Relaxed structures: Pt2GeSn

In Pt2GeSn, every Ge atom was replaced by Si, Ga or Pb. Each began in the structure of Pt2GeSn, and the atoms and the lattice relaxed within its symmetry.

Pt2GeSn (Fdd2), relaxed in PBEsol (our DFT code):
{"group": "Fdd2", "cell": {"a": 10.801, "b": 13.837, "c": 7.861}, "sites": [["Ge", "16b", 0.1138, 0.1651, 0.9984], ["Pt", "8a", 0, 0, 0.5251], ["Pt", "8a", 0, 0, 0.9707], ["Pt", "16b", 0.0032, 0.2584, 0.2512], ["Sn", "16b", 0.1146, 0.4155, 0.7487]]}

Pt2GeSn (Fdd2), relaxed in SOGGA (VASP):
{"group": "Fdd2", "cell": {"a": 10.76, "b": 13.826, "c": 7.791}, "sites": [["Ge", "16b", 0.1126, 0.3359, 0.7496], ["Pt", "8a", 0, 0, 0.2795], ["Pt", "8a", 0, 0, 0.7206], ["Pt", "16b", 0.0033, 0.2417, 0.4972], ["Sn", "16b", 0.1138, 0.0848, 0.9994]]}

Pt2GeSn (Fdd2), relaxed in HSE06 (our DFT code):
{"group": "Fdd2", "cell": {"a": 10.853, "b": 13.893, "c": 7.826}, "sites": [["Ge", "16b", 0.1132, 0.1641, 0.9984], ["Pt", "8a", 0, 0, 0.5261], ["Pt", "8a", 0, 0, 0.9709], ["Pt", "16b", 0.0032, 0.2578, 0.2506], ["Sn", "16b", 0.1143, 0.4152, 0.7487]]}

Pt2SiSn (Fdd2), relaxed in SOGGA (VASP):
{"group": "Fdd2", "cell": {"a": 10.744, "b": 13.566, "c": 7.606}, "sites": [["Pt", "8a", 0, 0, 0.5448], ["Pt", "8a", 0, 0, 0.9472], ["Pt", "16b", 0.0059, 0.2648, 0.2529], ["Si", "16b", 0.1067, 0.1636, 0.9992], ["Sn", "16b", 0.1078, 0.415, 0.7481]]}

Pt2SiSn (Fdd2), relaxed in r2SCAN (our DFT code):
{"group": "Fdd2", "cell": {"a": 10.839, "b": 13.604, "c": 7.715}, "sites": [["Pt", "8a", 0, 0, 0.5407], ["Pt", "8a", 0, 0, 0.9506], ["Pt", "16b", 0.0058, 0.2644, 0.2543], ["Si", "16b", 0.1093, 0.1649, 0.9979], ["Sn", "16b", 0.1094, 0.4155, 0.7484]]}

Pt2SiSn (Fdd2), relaxed in HSE06 (our DFT code):
{"group": "Fdd2", "cell": {"a": 10.826, "b": 13.612, "c": 7.643}, "sites": [["Pt", "8a", 0, 0, 0.5502], ["Pt", "8a", 0, 0, 0.9573], ["Pt", "16b", 0.0057, 0.2357, 0.7466], ["Si", "16b", 0.1084, 0.336, 0.0014], ["Sn", "16b", 0.1086, 0.0849, 0.2521]]}

Pt2GaSn (Fdd2), relaxed in SOGGA (VASP):
{"group": "Fdd2", "cell": {"a": 10.891, "b": 14.066, "c": 7.485}, "sites": [["Ga", "16b", 0.1135, 0.1576, 0.2512], ["Pt", "8a", 0, 0, 0.2165], ["Pt", "8a", 0, 0, 0.785], ["Pt", "16b", 0.0022, 0.2557, 0.5012], ["Sn", "16b", 0.1131, 0.4132, 0.0007]]}

Pt2GaSn (Fdd2), relaxed in r2SCAN (our DFT code):
{"group": "Fdd2", "cell": {"a": 10.968, "b": 13.972, "c": 7.714}, "sites": [["Ga", "16b", 0.1164, 0.1617, 0.2514], ["Pt", "8a", 0, 0, 0.2253], ["Pt", "8a", 0, 0, 0.7764], ["Pt", "16b", 0.0022, 0.256, 0.5014], ["Sn", "16b", 0.1162, 0.4146, 0.0001]]}

Pt2GaSn (Fdd2), relaxed in HSE06 (our DFT code):
{"group": "Fdd2", "cell": {"a": 10.985, "b": 14.104, "c": 7.582}, "sites": [["Ga", "16b", 0.1154, 0.1585, 0.2512], ["Pt", "8a", 0, 0, 0.2208], ["Pt", "8a", 0, 0, 0.7811], ["Pt", "16b", 0.0018, 0.2548, 0.5011], ["Sn", "16b", 0.1148, 0.4139, 0.0005]]}

Pt2PbSn (Fdd2), relaxed in SOGGA (VASP):
{"group": "Fdd2", "cell": {"a": 10.863, "b": 14.527, "c": 8.375}, "sites": [["Pb", "16b", 0.1196, 0.4166, 0.2492], ["Pt", "8a", 0, 0, 0.0151], ["Pt", "8a", 0, 0, 0.4816], ["Pt", "16b", 0.0017, 0.2552, 0.7497], ["Sn", "16b", 0.1195, 0.1662, 0.4989]]}

Pt2PbSn (Fdd2), relaxed in r2SCAN (our DFT code):
{"group": "Fdd2", "cell": {"a": 10.992, "b": 14.631, "c": 8.474}, "sites": [["Pb", "16b", 0.1194, 0.4168, 0.2496], ["Pt", "8a", 0, 0, 0.0162], ["Pt", "8a", 0, 0, 0.4798], ["Pt", "16b", 0.0021, 0.2556, 0.7501], ["Sn", "16b", 0.1194, 0.1666, 0.4985]]}

Pt2PbSn (Fdd2), relaxed in HSE06 (our DFT code):
{"group": "Fdd2", "cell": {"a": 10.974, "b": 14.601, "c": 8.418}, "sites": [["Pb", "16b", 0.1199, 0.4165, 0.2492], ["Pt", "8a", 0, 0, 0.0147], ["Pt", "8a", 0, 0, 0.4819], ["Pt", "16b", 0.0018, 0.2551, 0.7498], ["Sn", "16b", 0.1199, 0.1662, 0.4989]]}

Pt2SiSn (Fdd2), held on the lattice of Pt2GeSn, relaxed in PBEsol (our DFT code):
{"group": "Fdd2", "cell": {"a": 10.801, "b": 13.838, "c": 7.861}, "sites": [["Pt", "8a", 0, 0, 0.2975], ["Pt", "8a", 0, 0, 0.7094], ["Pt", "16b", 0.0051, 0.2349, 0.4914], ["Si", "16b", 0.1124, 0.3354, 0.7516], ["Sn", "16b", 0.1109, 0.0847, 0.9997]]}

Pt2SiSn (Fdd2), held on the lattice of Pt2GeSn, relaxed in SOGGA (VASP):
{"group": "Fdd2", "cell": {"a": 10.761, "b": 13.83, "c": 7.787}, "sites": [["Pt", "8a", 0, 0, 0.5413], ["Pt", "8a", 0, 0, 0.9495], ["Pt", "16b", 0.0052, 0.2646, 0.2551], ["Si", "16b", 0.1104, 0.1638, 0.9973], ["Sn", "16b", 0.1099, 0.4149, 0.7483]]}

Pt2SiSn (Fdd2), held on the lattice of Pt2GeSn, relaxed in r2SCAN (our DFT code):
{"group": "Fdd2", "cell": {"a": 10.861, "b": 13.85, "c": 7.913}, "sites": [["Pt", "8a", 0, 0, 0.5348], ["Pt", "8a", 0, 0, 0.9532], ["Pt", "16b", 0.0049, 0.2651, 0.2581], ["Si", "16b", 0.1146, 0.1653, 0.9956], ["Sn", "16b", 0.1119, 0.4155, 0.7484]]}

Pt2SiSn (Fdd2), held on the lattice of Pt2GeSn, relaxed in HSE06 (our DFT code):
{"group": "Fdd2", "cell": {"a": 10.854, "b": 13.889, "c": 7.829}, "sites": [["Pt", "8a", 0, 0, 0.2962], ["Pt", "8a", 0, 0, 0.7095], ["Pt", "16b", 0.0049, 0.2355, 0.4918], ["Si", "16b", 0.1126, 0.3359, 0.7515], ["Sn", "16b", 0.1107, 0.085, 0]]}
